Relaxed structures: NiWO4

Films of NiWO4 with (001) faces were cut to different thicknesses. Each has the bulk's composition, and bare surfaces. The in-plane lattice was held at the bulk's, and all atoms relaxed.

The (001) surface of NiWO4 (P2/c), 4.9 Å film, spin-polarized, relaxed in LDA (GPAW) (doubtful):
12
Lattice="4.4534 0 0 0 5.5545 0 0 0 17.1397" pbc="T T F"
O 1.057 2.307 6.502
O 0.872 5.103 6.582
W 0.309 1.021 7.414
Ni 1.96 3.661 7.411
O 3.205 1.956 7.901
O 3.341 4.769 8.154
O 1.098 0.785 8.986
O 1.233 3.599 9.239
Ni 2.479 1.894 9.729
W 4.13 4.533 9.726
O 3.567 0.451 10.558
O 3.382 3.247 10.637

The (001) surface of NiWO4 (P2/c), 7.3 Å film, spin-polarized, relaxed in LDA (GPAW) (doubtful):
18
Lattice="4.4534 0 0 0 5.5545 0 0 0 19.5767" pbc="T T F"
O 1.063 2.226 6.592
O 0.972 5.067 6.592
W 0.233 0.927 7.413
Ni 2.101 3.624 7.364
O 3.202 1.993 7.926
O 3.439 4.871 8.236
O 1.034 0.671 9.014
O 1.159 3.393 9.036
Ni 2.216 1.965 9.788
W 4.443 4.523 9.788
O 3.273 3.393 10.541
O 3.397 0.671 10.562
O 0.993 4.871 11.34
O 1.229 1.993 11.65
W 4.199 0.927 12.163
Ni 2.33 3.624 12.212
O 3.369 2.226 12.985
O 3.459 5.067 12.985

The (001) surface of NiWO4 (P2/c), 9.7 Å film, spin-polarized, relaxed in LDA (GPAW) (doubtful):
24
Lattice="4.4534 0 0 0 5.5545 0 0 0 22.0136" pbc="T T F"
O 1.06 2.273 6.575
O 0.893 5.103 6.573
W 0.235 0.985 7.416
Ni 2.046 3.679 7.377
O 3.196 2.031 7.936
O 3.388 4.911 8.248
O 1.045 0.711 8.99
O 1.131 3.484 9.058
Ni 2.277 1.966 9.744
W 4.323 4.573 9.797
O 3.459 0.623 10.628
O 3.249 3.408 10.581
O 1.175 2.146 11.432
O 0.965 4.932 11.385
W 0.101 0.982 12.217
Ni 2.148 3.589 12.27
O 3.293 2.07 12.956
O 3.38 4.844 13.023
O 1.036 0.644 13.766
O 1.228 3.524 14.078
Ni 2.378 1.875 14.636
W 4.189 4.569 14.598
O 3.531 0.452 15.441
O 3.365 3.281 15.439
